Relaxed structures: In2Ga6Se7S

Biaxial strain was applied to In2Ga6Se7S in the (0001) plane. Positive strain is tensile. The atoms and the rest of the lattice relaxed, so that the only stress is the imposed one.

In2Ga6Se7S (P3m1), relaxed in HSE06+D3(BJ):
{"group": "P3m1", "cell": {"a": 3.764, "c": 31.76}, "sites": [["Ga", "1a", 0, 0, 0.7953], ["Ga", "1b", "1/3", "2/3", 0.0418], ["Ga", "1b", "1/3", "2/3", 0.4617], ["Ga", "1b", "1/3", "2/3", 0.5383], ["Ga", "1b", "1/3", "2/3", 0.965], ["Ga", "1c", "2/3", "1/3", 0.292], ["In", "1a", 0, 0, 0.7136], ["In", "1c", "2/3", "1/3", 0.2102], ["S", "1a", 0, 0, 0.0721], ["Se", "1a", 0, 0, 0.9291], ["Se", "1b", "1/3", "2/3", 0.1666], ["Se", "1b", "1/3", "2/3", 0.328], ["Se", "1b", "1/3", "2/3", 0.67], ["Se", "1b", "1/3", "2/3", 0.8314], ["Se", "1c", "2/3", "1/3", 0.4258], ["Se", "1c", "2/3", "1/3", 0.5741]]}

In2Ga6Se7S (P3m1), -0.5% biaxial strain in the (0001) plane, relaxed in r2SCAN+D3(BJ):
{"group": "P3m1", "cell": {"a": 3.774, "c": 32.684}, "sites": [["Ga", "1a", 0, 0, 0.7947], ["Ga", "1b", "1/3", "2/3", 0.0406], ["Ga", "1b", "1/3", "2/3", 0.4625], ["Ga", "1b", "1/3", "2/3", 0.5369], ["Ga", "1b", "1/3", "2/3", 0.966], ["Ga", "1c", "2/3", "1/3", 0.291], ["In", "1a", 0, 0, 0.7149], ["In", "1c", "2/3", "1/3", 0.2112], ["S", "1a", 0, 0, 0.0703], ["Se", "1a", 0, 0, 0.931], ["Se", "1b", "1/3", "2/3", 0.1684], ["Se", "1b", "1/3", "2/3", 0.3262], ["Se", "1b", "1/3", "2/3", 0.6721], ["Se", "1b", "1/3", "2/3", 0.8299], ["Se", "1c", "2/3", "1/3", 0.4274], ["Se", "1c", "2/3", "1/3", 0.5719]]}

In2Ga6Se7S (P3m1), -0.5% biaxial strain in the (0001) plane, relaxed in rVV10:
{"group": "P3m1", "cell": {"a": 3.864, "c": 32.571}, "sites": [["Ga", "1a", 0, 0, 0.7954], ["Ga", "1b", "1/3", "2/3", 0.0417], ["Ga", "1b", "1/3", "2/3", 0.4619], ["Ga", "1b", "1/3", "2/3", 0.538], ["Ga", "1b", "1/3", "2/3", 0.9654], ["Ga", "1c", "2/3", "1/3", 0.2916], ["In", "1a", 0, 0, 0.7138], ["In", "1c", "2/3", "1/3", 0.21], ["S", "1a", 0, 0, 0.072], ["Se", "1a", 0, 0, 0.9295], ["Se", "1b", "1/3", "2/3", 0.1665], ["Se", "1b", "1/3", "2/3", 0.3278], ["Se", "1b", "1/3", "2/3", 0.6702], ["Se", "1b", "1/3", "2/3", 0.8316], ["Se", "1c", "2/3", "1/3", 0.4259], ["Se", "1c", "2/3", "1/3", 0.5739]]}

In2Ga6Se7S (P3m1), -0.5% biaxial strain in the (0001) plane, relaxed in HSE06+D3(BJ):
{"group": "P3m1", "cell": {"a": 3.745, "c": 31.841}, "sites": [["Ga", "1a", 0, 0, 0.7953], ["Ga", "1b", "1/3", "2/3", 0.0416], ["Ga", "1b", "1/3", "2/3", 0.4618], ["Ga", "1b", "1/3", "2/3", 0.5381], ["Ga", "1b", "1/3", "2/3", 0.9651], ["Ga", "1c", "2/3", "1/3", 0.2919], ["In", "1a", 0, 0, 0.7138], ["In", "1c", "2/3", "1/3", 0.2104], ["S", "1a", 0, 0, 0.0721], ["Se", "1a", 0, 0, 0.929], ["Se", "1b", "1/3", "2/3", 0.1666], ["Se", "1b", "1/3", "2/3", 0.3281], ["Se", "1b", "1/3", "2/3", 0.6699], ["Se", "1b", "1/3", "2/3", 0.8315], ["Se", "1c", "2/3", "1/3", 0.4257], ["Se", "1c", "2/3", "1/3", 0.5741]]}

In2Ga6Se7S (P3m1), +0.5% biaxial strain in the (0001) plane, relaxed in r2SCAN+D3(BJ):
{"group": "P3m1", "cell": {"a": 3.812, "c": 32.491}, "sites": [["Ga", "1a", 0, 0, 0.7949], ["Ga", "1b", "1/3", "2/3", 0.0409], ["Ga", "1b", "1/3", "2/3", 0.4623], ["Ga", "1b", "1/3", "2/3", 0.5371], ["Ga", "1b", "1/3", "2/3", 0.9659], ["Ga", "1c", "2/3", "1/3", 0.2911], ["In", "1a", 0, 0, 0.7146], ["In", "1c", "2/3", "1/3", 0.2108], ["S", "1a", 0, 0, 0.0702], ["Se", "1a", 0, 0, 0.9312], ["Se", "1b", "1/3", "2/3", 0.1684], ["Se", "1b", "1/3", "2/3", 0.3261], ["Se", "1b", "1/3", "2/3", 0.6722], ["Se", "1b", "1/3", "2/3", 0.8298], ["Se", "1c", "2/3", "1/3", 0.4275], ["Se", "1c", "2/3", "1/3", 0.5718]]}

In2Ga6Se7S (P3m1), +0.5% biaxial strain in the (0001) plane, relaxed in rVV10:
{"group": "P3m1", "cell": {"a": 3.903, "c": 32.362}, "sites": [["Ga", "1a", 0, 0, 0.7956], ["Ga", "1b", "1/3", "2/3", 0.0421], ["Ga", "1b", "1/3", "2/3", 0.4616], ["Ga", "1b", "1/3", "2/3", 0.5383], ["Ga", "1b", "1/3", "2/3", 0.9652], ["Ga", "1c", "2/3", "1/3", 0.2917], ["In", "1a", 0, 0, 0.7134], ["In", "1c", "2/3", "1/3", 0.2096], ["S", "1a", 0, 0, 0.0719], ["Se", "1a", 0, 0, 0.9296], ["Se", "1b", "1/3", "2/3", 0.1665], ["Se", "1b", "1/3", "2/3", 0.3277], ["Se", "1b", "1/3", "2/3", 0.6703], ["Se", "1b", "1/3", "2/3", 0.8315], ["Se", "1c", "2/3", "1/3", 0.426], ["Se", "1c", "2/3", "1/3", 0.5739]]}

In2Ga6Se7S (P3m1), +0.5% biaxial strain in the (0001) plane, relaxed in HSE06+D3(BJ):
{"group": "P3m1", "cell": {"a": 3.783, "c": 31.662}, "sites": [["Ga", "1a", 0, 0, 0.7955], ["Ga", "1b", "1/3", "2/3", 0.042], ["Ga", "1b", "1/3", "2/3", 0.4616], ["Ga", "1b", "1/3", "2/3", 0.5384], ["Ga", "1b", "1/3", "2/3", 0.965], ["Ga", "1c", "2/3", "1/3", 0.292], ["In", "1a", 0, 0, 0.7135], ["In", "1c", "2/3", "1/3", 0.21], ["S", "1a", 0, 0, 0.0721], ["Se", "1a", 0, 0, 0.9292], ["Se", "1b", "1/3", "2/3", 0.1666], ["Se", "1b", "1/3", "2/3", 0.3279], ["Se", "1b", "1/3", "2/3", 0.67], ["Se", "1b", "1/3", "2/3", 0.8314], ["Se", "1c", "2/3", "1/3", 0.4258], ["Se", "1c", "2/3", "1/3", 0.5741]]}

In2Ga6Se7S (P3m1), +1% biaxial strain in the (0001) plane, relaxed in r2SCAN+D3(BJ):
{"group": "P3m1", "cell": {"a": 3.831, "c": 32.393}, "sites": [["Ga", "1a", 0, 0, 0.795], ["Ga", "1b", "1/3", "2/3", 0.0411], ["Ga", "1b", "1/3", "2/3", 0.4622], ["Ga", "1b", "1/3", "2/3", 0.5373], ["Ga", "1b", "1/3", "2/3", 0.9658], ["Ga", "1c", "2/3", "1/3", 0.2912], ["In", "1a", 0, 0, 0.7145], ["In", "1c", "2/3", "1/3", 0.2106], ["S", "1a", 0, 0, 0.0702], ["Se", "1a", 0, 0, 0.9313], ["Se", "1b", "1/3", "2/3", 0.1684], ["Se", "1b", "1/3", "2/3", 0.326], ["Se", "1b", "1/3", "2/3", 0.6722], ["Se", "1b", "1/3", "2/3", 0.8298], ["Se", "1c", "2/3", "1/3", 0.4276], ["Se", "1c", "2/3", "1/3", 0.5718]]}

In2Ga6Se7S (P3m1), +1% biaxial strain in the (0001) plane, relaxed in rVV10:
{"group": "P3m1", "cell": {"a": 3.922, "c": 32.231}, "sites": [["Ga", "1a", 0, 0, 0.7958], ["Ga", "1b", "1/3", "2/3", 0.0423], ["Ga", "1b", "1/3", "2/3", 0.4615], ["Ga", "1b", "1/3", "2/3", 0.5385], ["Ga", "1b", "1/3", "2/3", 0.9651], ["Ga", "1c", "2/3", "1/3", 0.2918], ["In", "1a", 0, 0, 0.7132], ["In", "1c", "2/3", "1/3", 0.2093], ["S", "1a", 0, 0, 0.0719], ["Se", "1a", 0, 0, 0.9297], ["Se", "1b", "1/3", "2/3", 0.1665], ["Se", "1b", "1/3", "2/3", 0.3276], ["Se", "1b", "1/3", "2/3", 0.6702], ["Se", "1b", "1/3", "2/3", 0.8315], ["Se", "1c", "2/3", "1/3", 0.426], ["Se", "1c", "2/3", "1/3", 0.574]]}

In2Ga6Se7S (P3m1), +1% biaxial strain in the (0001) plane, relaxed in HSE06+D3(BJ):
{"group": "P3m1", "cell": {"a": 3.801, "c": 31.568}, "sites": [["Ga", "1a", 0, 0, 0.7956], ["Ga", "1b", "1/3", "2/3", 0.0422], ["Ga", "1b", "1/3", "2/3", 0.4615], ["Ga", "1b", "1/3", "2/3", 0.5385], ["Ga", "1b", "1/3", "2/3", 0.9649], ["Ga", "1c", "2/3", "1/3", 0.2921], ["In", "1a", 0, 0, 0.7133], ["In", "1c", "2/3", "1/3", 0.2098], ["S", "1a", 0, 0, 0.0721], ["Se", "1a", 0, 0, 0.9294], ["Se", "1b", "1/3", "2/3", 0.1666], ["Se", "1b", "1/3", "2/3", 0.3278], ["Se", "1b", "1/3", "2/3", 0.6701], ["Se", "1b", "1/3", "2/3", 0.8313], ["Se", "1c", "2/3", "1/3", 0.4259], ["Se", "1c", "2/3", "1/3", 0.574]]}

In2Ga6Se7S (P3m1), +1% biaxial strain in the (0001) plane, other dimensions held, relaxed in r2SCAN+D3(BJ):
{"group": "P3m1", "cell": {"a": 3.831, "c": 32.587}, "sites": [["Ga", "1a", 0, 0, 0.7948], ["Ga", "1b", "1/3", "2/3", 0.0408], ["Ga", "1b", "1/3", "2/3", 0.4624], ["Ga", "1b", "1/3", "2/3", 0.5372], ["Ga", "1b", "1/3", "2/3", 0.9659], ["Ga", "1c", "2/3", "1/3", 0.2911], ["In", "1a", 0, 0, 0.7146], ["In", "1c", "2/3", "1/3", 0.2109], ["S", "1a", 0, 0, 0.0698], ["Se", "1a", 0, 0, 0.9315], ["Se", "1b", "1/3", "2/3", 0.1689], ["Se", "1b", "1/3", "2/3", 0.3257], ["Se", "1b", "1/3", "2/3", 0.6726], ["Se", "1b", "1/3", "2/3", 0.8294], ["Se", "1c", "2/3", "1/3", 0.428], ["Se", "1c", "2/3", "1/3", 0.5715]]}

In2Ga6Se7S (P3m1), +1% biaxial strain in the (0001) plane, other dimensions held, relaxed in rVV10:
{"group": "P3m1", "cell": {"a": 3.922, "c": 32.472}, "sites": [["Ga", "1a", 0, 0, 0.7955], ["Ga", "1b", "1/3", "2/3", 0.042], ["Ga", "1b", "1/3", "2/3", 0.4618], ["Ga", "1b", "1/3", "2/3", 0.5383], ["Ga", "1b", "1/3", "2/3", 0.9653], ["Ga", "1c", "2/3", "1/3", 0.2916], ["In", "1a", 0, 0, 0.7134], ["In", "1c", "2/3", "1/3", 0.2096], ["S", "1a", 0, 0, 0.0715], ["Se", "1a", 0, 0, 0.93], ["Se", "1b", "1/3", "2/3", 0.167], ["Se", "1b", "1/3", "2/3", 0.3273], ["Se", "1b", "1/3", "2/3", 0.6707], ["Se", "1b", "1/3", "2/3", 0.831], ["Se", "1c", "2/3", "1/3", 0.4264], ["Se", "1c", "2/3", "1/3", 0.5736]]}

In2Ga6Se7S (P3m1), +1% biaxial strain in the (0001) plane, other dimensions held, relaxed in HSE06+D3(BJ):
{"group": "P3m1", "cell": {"a": 3.801, "c": 31.761}, "sites": [["Ga", "1a", 0, 0, 0.7954], ["Ga", "1b", "1/3", "2/3", 0.042], ["Ga", "1b", "1/3", "2/3", 0.4616], ["Ga", "1b", "1/3", "2/3", 0.5383], ["Ga", "1b", "1/3", "2/3", 0.9652], ["Ga", "1c", "2/3", "1/3", 0.2918], ["In", "1a", 0, 0, 0.7135], ["In", "1c", "2/3", "1/3", 0.21], ["S", "1a", 0, 0, 0.0718], ["Se", "1a", 0, 0, 0.9297], ["Se", "1b", "1/3", "2/3", 0.167], ["Se", "1b", "1/3", "2/3", 0.3274], ["Se", "1b", "1/3", "2/3", 0.6705], ["Se", "1b", "1/3", "2/3", 0.831], ["Se", "1c", "2/3", "1/3", 0.4262], ["Se", "1c", "2/3", "1/3", 0.5736]]}
